Relaxed structures: ScCuO2

In ScCuO2, one Cu atom in 8 was replaced by Mn, Hg or Pb. All runs used one cell of 32 atoms, in which the atoms and the lattice relaxed.

ScCuO2 (P63/mmc), relaxed in r2SCAN+rVV10:
{"group": "P6_3/mmc", "cell": {"a": 3.204, "c": 11.339}, "sites": [["Cu", "2d", "1/3", "2/3", 0.75], ["O", "4f", "1/3", "2/3", 0.5897], ["Sc", "2a", 0, 0, 0]]}

Mn substituting for Cu in ScCuO2 (P63/mmc), 1 in 8, spin-polarized, relaxed in r2SCAN:
{"group": "P-6m2", "cell": {"a": 6.433, "c": 11.403}, "sites": [["Cu", "1f", "2/3", "1/3", 0.5], ["Cu", "3j", 0.5033, 0.0065, 0], ["Cu", "3k", 0.1678, 0.3355, 0.5], ["Mn", "1a", 0, 0, 0], ["O", "2g", 0, 0, 0.1635], ["O", "2i", "2/3", "1/3", 0.3406], ["O", "6n", 0.1673, 0.3345, 0.3402], ["O", "6n", 0.5006, 0.0012, 0.1613], ["Sc", "2h", "1/3", "2/3", 0.2483], ["Sc", "6n", 0.3345, 0.1673, 0.2522]]}

Mn substituting for Cu in ScCuO2 (P63/mmc), 1 in 8, spin-polarized, relaxed in PBEsol:
{"group": "P-6m2", "cell": {"a": 6.405, "c": 11.328}, "sites": [["Cu", "1f", "2/3", "1/3", 0.5], ["Cu", "3j", 0.5028, 0.0056, 0], ["Cu", "3k", 0.1675, 0.3351, 0.5], ["Mn", "1a", 0, 0, 0], ["O", "2g", 0, 0, 0.1628], ["O", "2i", "2/3", "1/3", 0.3403], ["O", "6n", 0.1672, 0.3344, 0.34], ["O", "6n", 0.5005, 0.001, 0.1613], ["Sc", "2h", "1/3", "2/3", 0.2482], ["Sc", "6n", 0.3345, 0.1672, 0.2519]]}

Mn substituting for Cu in ScCuO2 (P63/mmc), 1 in 8, spin-polarized, relaxed in r2SCAN+rVV10:
{"group": "P-6m2", "cell": {"a": 6.409, "c": 11.39}, "sites": [["Cu", "1f", "2/3", "1/3", 0.5], ["Cu", "3j", 0.5036, 0.0071, 0], ["Cu", "3k", 0.1679, 0.3358, 0.5], ["Mn", "1a", 0, 0, 0], ["O", "2g", 0, 0, 0.1634], ["O", "2i", "2/3", "1/3", 0.3408], ["O", "6n", 0.1673, 0.3347, 0.3403], ["O", "6n", 0.5007, 0.0013, 0.1611], ["Sc", "2h", "1/3", "2/3", 0.2481], ["Sc", "6n", 0.3345, 0.1672, 0.2522]]}

Hg substituting for Cu in ScCuO2 (P63/mmc), 1 in 8, spin-polarized, relaxed in r2SCAN:
{"group": "Amm2", "cell": {"a": 11.517, "b": 6.439, "c": 11.196}, "sites": [["Cu", "2a", 0, 0, 0.3295], ["Cu", "2b", 0.5, 0, 0.1618], ["Cu", "2b", 0.5, 0, 0.6542], ["Cu", "4d", 0, 0.2499, 0.5888], ["Cu", "4e", 0.5, 0.2373, 0.4234], ["Hg", "2a", 0, 0, 0.9037], ["O", "4c", 0.1601, 0, 0.3308], ["O", "4c", 0.1799, 0, 0.8274], ["O", "4c", 0.3425, 0, 0.6607], ["O", "4c", 0.3426, 0, 0.1638], ["O", "8f", 0.1609, 0.2495, 0.5864], ["O", "8f", 0.3412, 0.2444, 0.419], ["Sc", "4c", 0.2465, 0, 0.4998], ["Sc", "4c", 0.2555, 0, 0.9986], ["Sc", "8f", 0.2573, 0.2499, 0.7488]]}

Hg substituting for Cu in ScCuO2 (P63/mmc), 1 in 8, spin-polarized, relaxed in PBEsol:
{"group": "Amm2", "cell": {"a": 11.447, "b": 6.41, "c": 11.147}, "sites": [["Cu", "2a", 0, 0, 0.33], ["Cu", "2b", 0.5, 0, 0.1604], ["Cu", "2b", 0.5, 0, 0.6516], ["Cu", "4d", 0, 0.2482, 0.0885], ["Cu", "4e", 0.5, 0.2348, 0.4255], ["Hg", "2a", 0, 0, 0.9017], ["O", "4c", 0.1602, 0, 0.3305], ["O", "4c", 0.1801, 0, 0.8274], ["O", "4c", 0.3423, 0, 0.6604], ["O", "4c", 0.3427, 0, 0.1637], ["O", "8f", 0.1609, 0.2497, 0.0867], ["O", "8f", 0.3411, 0.2438, 0.4194], ["Sc", "4c", 0.2452, 0, 0.4999], ["Sc", "4c", 0.2555, 0, 0.9986], ["Sc", "8f", 0.2579, 0.25, 0.249]]}

Hg substituting for Cu in ScCuO2 (P63/mmc), 1 in 8, spin-polarized, relaxed in r2SCAN+rVV10:
{"group": "Amm2", "cell": {"a": 11.497, "b": 6.413, "c": 11.155}, "sites": [["Cu", "2a", 0, 0, 0.3293], ["Cu", "2b", 0.5, 0, 0.1614], ["Cu", "2b", 0.5, 0, 0.6542], ["Cu", "4d", 0, 0.2489, 0.5893], ["Cu", "4e", 0.5, 0.2377, 0.4235], ["Hg", "2a", 0, 0, 0.904], ["O", "4c", 0.16, 0, 0.3307], ["O", "4c", 0.1793, 0, 0.8271], ["O", "4c", 0.3426, 0, 0.6607], ["O", "4c", 0.3427, 0, 0.1636], ["O", "8f", 0.1608, 0.2495, 0.5865], ["O", "8f", 0.3413, 0.2445, 0.4191], ["Sc", "4c", 0.2462, 0, 0.4997], ["Sc", "4c", 0.255, 0, 0.9985], ["Sc", "8f", 0.2575, 0.2499, 0.7489]]}

Pb substituting for Cu in ScCuO2 (P63/mmc), 1 in 8, relaxed in r2SCAN:
32
Lattice="6.4241 -0.0042 0 -3.2156 5.562 0 0 0 11.659" pbc="T T T"
Sc 3.196 0.002 0.07
O -0.033 1.867 0.701
O 3.199 1.892 1.038
O -1.655 4.617 1.038
O 1.618 4.62 1.029
Pb 0.388 1.604 2.912
Cu 3.237 1.947 2.912
Cu -1.681 4.552 2.912
Cu 1.664 4.595 2.912
O 3.199 1.892 4.786
O -1.655 4.617 4.786
O 1.618 4.62 4.795
O -0.033 1.867 5.123
Sc 3.196 0.002 5.754
Sc 4.788 2.789 5.927
Sc 6.393 0.001 5.974
Sc 1.581 2.796 5.968
O 1.652 0.894 6.912
O 4.726 0.892 6.916
O 3.192 3.709 6.938
O -0.024 3.794 6.916
Cu 1.731 0.85 8.742
Cu 4.649 0.855 8.742
Cu 3.201 3.703 8.742
Cu -0.031 3.879 8.742
O 3.192 3.709 10.546
O 1.652 0.894 10.572
O 4.726 0.892 10.568
O -0.024 3.794 10.568
Sc 6.393 0.001 11.51
Sc 1.581 2.796 11.516
Sc 4.788 2.789 11.556

Pb substituting for Cu in ScCuO2 (P63/mmc), 1 in 8, relaxed in PBEsol:
32
Lattice="6.3959 -0.0048 0 -3.2021 5.5374 0 0 0 11.5892" pbc="T T T"
Sc 3.182 0.002 0.087
O -0.035 1.859 0.696
O 3.183 1.889 1.033
O -1.654 4.595 1.033
O 1.615 4.597 1.026
Pb 0.4 1.587 2.895
Cu 3.227 1.948 2.895
Cu -1.679 4.52 2.895
Cu 1.665 4.569 2.895
O 3.183 1.889 4.757
O -1.654 4.595 4.757
O 1.615 4.597 4.764
O -0.035 1.859 5.094
Sc 3.182 0.002 5.703
Sc 6.364 0.002 5.945
Sc 1.572 2.784 5.938
Sc 4.766 2.776 5.895
O 1.649 0.888 6.869
O 4.7 0.885 6.873
O 3.177 3.692 6.897
O -0.025 3.783 6.872
Cu 1.741 0.836 8.689
Cu 4.609 0.841 8.689
Cu 3.185 3.686 8.689
Cu -0.031 3.883 8.689
O 1.649 0.888 10.51
O 4.7 0.885 10.506
O 3.177 3.692 10.482
O -0.025 3.783 10.507
Sc 6.364 0.002 11.434
Sc 1.572 2.784 11.441
Sc 4.766 2.776 11.484

Pb substituting for Cu in ScCuO2 (P63/mmc), 1 in 8, relaxed in r2SCAN+rVV10:
32
Lattice="6.3989 -0.0041 0 -3.203 5.5396 0 0 0 11.6441" pbc="T T T"
Sc 3.184 0.002 0.078
O -0.033 1.859 0.704
O 3.185 1.887 1.039
O -1.652 4.597 1.039
O 1.613 4.599 1.031
Pb 0.391 1.609 2.909
Cu 3.234 1.942 2.909
Cu -1.674 4.526 2.909
Cu 1.655 4.575 2.909
O 3.185 1.887 4.778
O -1.652 4.597 4.778
O 1.613 4.599 4.786
O -0.033 1.859 5.113
Sc 3.184 0.002 5.739
Sc 4.769 2.777 5.923
Sc 6.369 0.001 5.965
Sc 1.574 2.784 5.964
O 1.647 0.889 6.904
O 4.706 0.887 6.908
O 3.179 3.695 6.932
O -0.025 3.781 6.908
Cu 1.723 0.845 8.731
Cu 4.631 0.85 8.731
Cu 3.188 3.689 8.731
Cu -0.03 3.864 8.731
O 3.179 3.695 10.53
O 1.647 0.889 10.557
O 4.706 0.887 10.553
O -0.025 3.781 10.553
Sc 6.369 0.001 11.496
Sc 1.574 2.784 11.498
Sc 4.769 2.777 11.538
